Computed properties of PbMg2Se3 (P21/m)

PbMg2Se3 was derived from PbSn2Se3 (P21/m) by replacing Sn by Mg.

Method
We optimised the atoms and lattice with plane-wave PBEsol in GPAW, keeping the symmetry. We then ran the hybrid HSE06 (VASP) on the result. For comparison we relaxed it with the machine-learned potential PET-OMat-S.

Computing times, on virtual CPUs of a shared Intel Xeon server
Method | k-points | One run
PBEsol (GPAW) | 4×6×2 | 3 min on 2 CPUs
r2SCAN (GPAW) | 4×6×2 | 3.8 min on 8 CPUs
HSE06 (VASP) | 2×3×1 | not given
M06-SX (VASP) | 2×3×1 | not given
PET-OMat-S | n/a | under 1 s on 1 CPU
One run is the wall time to compute the 12-atom cell from scratch, at fixed geometry with those k-points, plus any analysis of its bands, orbitals and charges, which differs between methods.

An atom moved by 1.6 Å as the cell relaxed, so its bonds may not be those that it was built with. The cell's proportions changed by 59% as it relaxed. Spin-orbit coupling is left out of the properties listed below, though the crystal holds Pb.

Structure
The crystal is monoclinic (P21/m). Its primitive cell in extended XYZ format, in Å:
12
Lattice="6.8149 0 -1.5668 0 3.9951 0 -4.6484 0 11.1895" pbc="T T T"
Se 4.211 2.996 0.627
Se -2.044 0.999 8.996
Se 3.002 2.996 4.26
Se -0.835 0.999 5.362
Se 1.166 2.996 8.358
Se 1 0.999 1.265
Mg -2.95 2.996 10.728
Mg 5.116 0.999 -1.106
Mg -1.37 2.996 7.174
Mg 3.537 0.999 2.448
Pb 0.157 2.996 3.34
Pb 2.009 0.999 6.283

Properties
Property | Method and value
Band gap (eV) | PBEsol gives 1.09, HSE06 gives 1.74
Formation energy (eV/atom) | PBEsol gives −0.978, PET-OMat-S gives −0.967
Volume per atom (Å³) | PBEsol gives 22.96, PET-OMat-S gives 23.92
Bulk modulus (GPa) | PET-OMat-S gives 54

In PBEsol the gap is indirect; the valence edge is mainly Se p and Pb s; the conduction edge is mainly Pb p and Se s. r2SCAN in the program VASP has no result, as its relaxation didn't settle in 14 steps.

Stability
At 0 K, PET-OMat-S finds no imaginary vibration in a supercell of 24 atoms.